Relaxed structures: KAlF4

One point defect at a time was put into KAlF4: Al vacancy; K vacancy; F interstitial. The perfect cell has 24 atoms. Its lattice was held, and the atoms relaxed.

KAlF4 (P4/mbm), relaxed in PBEsol (GPAW):
{"group": "P4/mbm", "cell": {"a": 5.06, "c": 6.196}, "sites": [["Al", "2a", 0, 0, 0], ["F", "4e", 0, 0, 0.2882], ["F", "4g", 0.1929, 0.3071, 0], ["K", "2c", 0, 0.5, 0.5]]}

A neutral Al vacancy in KAlF4 (P4/mbm), 24-atom cell, spin-polarized, relaxed in PBEsol (GPAW):
23
Lattice="-5.0595 5.0595 0 -5.0595 -5.0595 0 5.0595 0 6.196" pbc="T T T"
F -6.155 -1.417 0.114
F -6.241 3.62 0.069
F -8.699 -0.919 0.257
F -3.817 -0.67 0.94
F -0.423 0.054 1.673
F -5.648 0.57 1.68
F -2.549 2.377 1.756
F -2.128 -3.305 2.078
K -4.586 -2.644 2.353
K -2.589 0.125 3.096
K -2.418 4.578 3.263
K -0.192 -2.638 3.604
F -5.057 -0.218 4.317
F -2.666 -2.116 4.407
F 0.498 -0.381 4.545
F -1.213 2.55 4.579
F -1.57 0.845 5.452
F 3.374 1.081 5.811
F 0.783 -3.496 6.016
Al -0.098 -4.998 6.09
F 0.865 1.668 6.057
Al -0.018 0.094 6.165
Al 2.405 2.624 6.167

A neutral K vacancy in KAlF4 (P4/mbm), 24-atom cell, spin-polarized, relaxed in PBEsol (GPAW):
{"group": "Immm", "cell": {"a": 7.155, "b": 7.155, "c": 12.392}, "sites": [["Al", "8k", 0.25, 0.25, 0.25], ["F", "8l", 0, 0.2025, 0.2319], ["F", "8m", 0.1978, 0.5, 0.2685], ["F", "16o", 0.2263, 0.2171, 0.3909], ["K", "2b", 0, 0.5, 0.5], ["K", "2c", 0, 0, 0.5], ["K", "2d", 0, 0.5, 0]]}

A neutral F interstitial in KAlF4 (P4/mbm), 24-atom cell, spin-polarized, relaxed in PBEsol (GPAW):
25
Lattice="-5.0595 5.0595 0 -5.0595 -5.0595 0 5.0595 0 6.196" pbc="T T T"
Al -7.555 2.514 0.031
Al -5.044 5.026 0.031
F -8.546 -1.037 0.119
Al -5.003 -0.03 0.09
F -6.552 0.957 0.119
Al -2.5 2.473 0.09
F -6.016 -1.573 0.224
F -4.072 1.542 0.189
F -4.017 -3.573 0.322
F -2.318 -2.4 1.791
F -0.13 -0.211 1.791
F -4.959 -0.045 1.875
F -2.484 2.429 1.875
K -7.534 -0.055 2.382
K -2.499 -0.03 3.087
K -5.006 2.476 3.153
K -0.192 2.722 3.178
F 1.419 1.11 4.091
F -2.353 -2.357 4.505
F -0.173 -0.177 4.505
F -4.849 0.119 4.478
F -2.649 2.32 4.478
F -0.959 3.489 5.938
F 1.571 -1.009 6.19
F 3.539 0.959 6.19
